Relaxed structures: MnFeAs

Films of MnFeAs with (110) faces were cut to different thicknesses. Each has the bulk's composition, and bare surfaces. Indices refer to the conventional cell of the ordered crystal (F-43m). The in-plane lattice was held at the bulk's, and all atoms relaxed.

The (110) surface of MnFeAs (F-43m), 3.8 Å film, spin-polarized, relaxed in PBEsol (doubtful):
6
Lattice="5.421 0 0 0 3.8332 0 0 0 14.9166" pbc="T T F"
As 5.402 1.917 6.397
Fe 4.057 0 6.643
Mn 2.739 1.917 6.626
Mn 0.029 0 8.291
Fe 1.346 1.917 8.274
As 2.691 0 8.52

The (110) surface of MnFeAs (F-43m), 3.8 Å film, spin-polarized, relaxed in r2SCAN (doubtful):
6
Lattice="5.5868 0 0 0 3.9505 0 0 0 14.9166" pbc="T T F"
Fe 4.294 0 6.047
As 0.029 1.975 6.574
Mn 2.66 1.975 6.614
As 2.822 0 8.343
Mn 5.454 0 8.302
Fe 1.501 1.975 8.869

The (110) surface of MnFeAs (F-43m), 5.7 Å film, spin-polarized, relaxed in PBEsol (doubtful):
9
Lattice="5.421 0 0 0 3.8332 0 0 0 16.8332" pbc="T T F"
As 0.063 1.917 6.425
Fe 4.083 0 6.64
Mn 2.743 1.917 6.562
As 2.607 0 8.417
Mn 5.323 0 8.417
Fe 1.332 1.917 8.417
Fe 4.083 0 10.193
Mn 2.743 1.917 10.271
As 0.063 1.917 10.408

The (110) surface of MnFeAs (F-43m), 5.7 Å film, spin-polarized, relaxed in r2SCAN (doubtful):
9
Lattice="5.5868 0 0 0 3.9505 0 0 0 16.8332" pbc="T T F"
Fe 4.369 0 6.06
As 0.045 1.975 6.368
Mn 2.804 1.975 6.505
As 2.723 0 8.417
Mn 5.315 0 8.417
Fe 1.268 1.975 8.417
Mn 2.804 1.975 10.328
As 0.045 1.975 10.465
Fe 4.369 0 10.774

The (110) surface of MnFeAs (F-43m), 7.7 Å film, spin-polarized, relaxed in PBEsol (doubtful):
12
Lattice="5.421 0 0 0 3.8332 0 0 0 18.7498" pbc="T T F"
As 0.08 1.917 6.402
Fe 4.097 0 6.645
Mn 2.752 1.917 6.559
Mn 5.363 0 8.381
Fe 1.328 1.917 8.436
As 2.643 0 8.455
Fe 4.039 0 10.314
As 5.353 1.917 10.294
Mn 2.652 1.917 10.369
Fe 1.386 1.917 12.105
Mn 0.042 0 12.19
As 2.791 0 12.348

The (110) surface of MnFeAs (F-43m), 7.7 Å film, spin-polarized, relaxed in r2SCAN (doubtful):
12
Lattice="5.5868 0 0 0 3.9505 0 0 0 18.7498" pbc="T T F"
Fe 4.357 0 6.011
As 0.067 1.975 6.36
Mn 2.763 1.975 6.39
As 2.78 0 8.225
Mn 5.455 0 8.198
Fe 1.338 1.975 8.466
Fe 4.132 0 10.284
As 5.574 1.975 10.525
Mn 2.661 1.975 10.551
As 2.86 0 12.39
Mn 5.557 0 12.36
Fe 1.563 1.975 12.739

The (110) surface of MnFeAs (F-43m), 9.6 Å film, spin-polarized, relaxed in PBEsol (doubtful):
15
Lattice="5.421 0 0 0 3.8332 0 0 0 20.6664" pbc="T T F"
As 0.101 1.917 6.396
Mn 2.761 1.917 6.559
Fe 4.118 0 6.653
As 2.647 0 8.443
Mn 5.367 0 8.388
Fe 1.33 1.917 8.449
Fe 4.024 0 10.333
Mn 2.674 1.917 10.333
As 5.378 1.917 10.333
As 2.647 0 12.224
Fe 1.33 1.917 12.218
Mn 5.367 0 12.278
Fe 4.118 0 14.014
Mn 2.761 1.917 14.108
As 0.101 1.917 14.27

The (110) surface of MnFeAs (F-43m), 9.6 Å film, spin-polarized, relaxed in r2SCAN (doubtful):
15
Lattice="5.5868 0 0 0 3.9505 0 0 0 20.6664" pbc="T T F"
Fe 4.368 0 6.03
Mn 2.759 1.975 6.32
As 0.06 1.975 6.353
As 2.803 0 8.237
Mn 5.466 0 8.247
Fe 1.375 1.975 8.387
Fe 4.127 0 10.333
Mn 2.792 1.975 10.333
As 5.51 1.975 10.333
Fe 1.375 1.975 12.28
As 2.803 0 12.43
Mn 5.466 0 12.419
As 0.06 1.975 14.313
Mn 2.759 1.975 14.346
Fe 4.368 0 14.637
